Relaxed structures: SbCoS3

In SbCoS3, every Sb atom was replaced by P or Bi. Each began in the structure of SbCoS3, and the atoms and the lattice relaxed within its symmetry.

SbCoS3 (P4mm), unstable to distortion according to a learned potential, relaxed in rev-vdW-DF2 (VASP):
{"group": "P4mm", "cell": {"a": 4.252, "c": 5.315}, "sites": [["Co", "1b", 0.5, 0.5, 0.5935], ["S", "1b", 0.5, 0.5, 0.1881], ["S", "2c", 0, 0.5, 0.7116], ["Sb", "1a", 0, 0, 0.0237]]}

PCoS3 (P4mm), unstable to distortion according to a learned potential, relaxed in rev-vdW-DF2 (VASP):
{"group": "P4mm", "cell": {"a": 4.172, "c": 5.12}, "sites": [["Co", "1b", 0.5, 0.5, 0.6012], ["P", "1a", 0, 0, 0.9579], ["S", "1b", 0.5, 0.5, 0.1927], ["S", "2c", 0, 0.5, 0.7384]]}

BiCoS3 (P4mm), relaxed in rev-vdW-DF2 (VASP):
{"group": "P4mm", "cell": {"a": 4.263, "c": 5.448}, "sites": [["Bi", "1a", 0, 0, 0.0368], ["Co", "1b", 0.5, 0.5, 0.5909], ["S", "1b", 0.5, 0.5, 0.1927], ["S", "2c", 0, 0.5, 0.704]]}
